Relaxed structures: Pb2ZrTiO6

In Pb2ZrTiO6, one Pb atom in 6 was replaced by Al, In or Sb. All runs used one cell of 30 atoms, in which the atoms and the lattice relaxed.

Al substituting for Pb in Pb2ZrTiO6 (P4mm), 1 in 6, spin-polarized, relaxed in r2SCAN:
30
Lattice="5.6712 -0.0125 4.2217 0.0048 5.6693 4.2004 -5.7318 -5.7642 4.3136" pbc="T T T"
O 0.157 -0.204 0.537
Ti -0.008 -0.043 2.311
Zr -2.853 -2.834 2.442
O -1.272 -1.542 2.63
O 1.553 1.187 2.709
Al 2.82 -0.06 3.008
Pb 0.08 -2.771 4.31
Pb -2.646 0.112 4.375
Pb 0.038 3.063 4.372
O 2.663 2.997 4.627
O -2.895 -2.972 4.721
O -0.195 -0.105 4.755
Ti -0.022 -0.03 6.52
Zr 2.833 2.673 6.57
Zr -2.884 -2.867 6.752
O -4.528 -1.604 6.83
O 4.289 1.285 6.811
O 1.24 1.423 6.85
O -1.51 1.224 6.921
O -1.405 -1.489 6.969
O 1.332 -1.426 6.958
O 4.109 4.361 6.998
O -1.618 -4.561 7.132
O 1.531 4.348 7.097
Pb -2.725 0.08 8.48
Pb 0.1 -2.596 8.635
O 2.792 2.547 8.886
O -0.174 -0.107 9.152
Ti -0.011 -0.039 10.935
O 1.274 1.292 11.167

Al substituting for Pb in Pb2ZrTiO6 (P4mm), 1 in 6, spin-polarized, relaxed in PBE:
30
Lattice="5.6854 -0.0174 4.4161 0 5.6547 4.3935 -5.7081 -5.7122 4.4681" pbc="T T T"
O 0.135 -0.151 0.671
Ti -0.027 -0.032 2.403
Zr -2.847 -2.846 2.455
O -1.296 -1.464 2.795
O 1.532 1.213 2.872
Al 2.829 -0.037 3.119
Pb -2.786 0.023 4.443
Pb -0.024 2.932 4.481
O 2.743 2.95 4.866
O -2.889 -2.857 4.976
O -0.191 -0.03 5.045
Ti -0.02 -0.028 6.785
Zr 2.844 2.692 6.797
Zr -2.871 -2.803 6.977
O 4.391 1.378 7.126
O -4.466 -1.513 7.221
O 1.378 -1.409 7.24
O 1.329 1.383 7.194
O -1.364 -1.448 7.279
O -1.415 1.31 7.306
O 4.134 4.362 7.32
O -1.576 -4.479 7.395
O 1.532 4.342 7.37
Pb -2.81 0.048 8.812
Pb 0.024 2.815 8.819
Pb 0.1 -2.718 8.883
O 2.873 2.576 9.32
O -0.049 -0.057 9.559
Ti -0.003 -0.041 11.318
O 1.318 1.327 11.701

In substituting for Pb in Pb2ZrTiO6 (P4mm), 1 in 6, spin-polarized, relaxed in r2SCAN:
30
Lattice="5.6302 -0.0039 4.3396 -0.0019 5.6259 4.3371 -5.6372 -5.6368 4.3529" pbc="T T T"
O 0.067 -0.025 0.604
Ti -0.004 -0.009 2.338
Zr -2.817 -2.798 2.377
O -1.333 -1.382 2.765
O 1.405 1.313 2.798
In 2.809 -0.015 4.012
Pb -0.016 2.822 4.313
O 2.799 2.878 4.743
O -2.827 -2.841 4.773
O -0.058 0 4.94
Zr -2.825 -2.803 6.749
Ti -0.006 -0.001 6.676
Zr 2.813 2.771 6.697
O -4.319 -1.399 7.078
O -1.366 -1.373 7.1
O 1.341 -1.376 7.118
O -1.379 1.348 7.111
O 1.34 1.366 7.108
O 4.305 1.373 7.083
O 4.219 4.287 7.145
O -1.402 -4.304 7.164
O 1.39 4.269 7.153
Pb 0.009 -2.805 8.647
Pb 2.83 0.018 8.645
Pb 0.011 2.825 8.647
Pb -2.793 0.028 8.657
O 2.826 2.723 9.093
O -0.044 -0.01 9.31
Ti 0.001 -0.008 11.051
O 1.342 1.355 11.437

In substituting for Pb in Pb2ZrTiO6 (P4mm), 1 in 6, spin-polarized, relaxed in PBE:
30
Lattice="5.6389 -0.0008 4.5146 -0.0012 5.6351 4.5151 -5.6434 -5.6387 4.5213" pbc="T T T"
O 0.058 -0.012 0.679
Zr -2.821 -2.803 2.425
Ti -0.006 -0.007 2.413
O -1.346 -1.377 2.879
O 1.396 1.332 2.917
In 2.815 -0.021 4.165
Pb -0.016 2.814 4.447
O -2.828 -2.822 5.026
O 2.81 2.869 4.981
O -0.058 0.002 5.192
Ti -0.007 0.003 6.929
Zr 2.818 2.782 6.927
Zr -2.825 -2.802 6.986
O -1.393 -4.295 7.445
O -4.305 -1.383 7.389
O -1.368 -1.368 7.403
O 1.354 -1.371 7.403
O -1.378 1.365 7.407
O 1.349 1.375 7.392
O 4.301 1.379 7.377
O 1.39 4.275 7.43
O 4.237 4.286 7.425
Pb 2.826 0.004 8.946
Pb 0.009 -2.816 8.956
Pb -2.81 0.025 8.963
Pb 0.009 2.829 8.953
O 2.828 2.757 9.507
O -0.019 0.002 9.732
Ti 0.005 -0.001 11.472
O 1.354 1.37 11.911
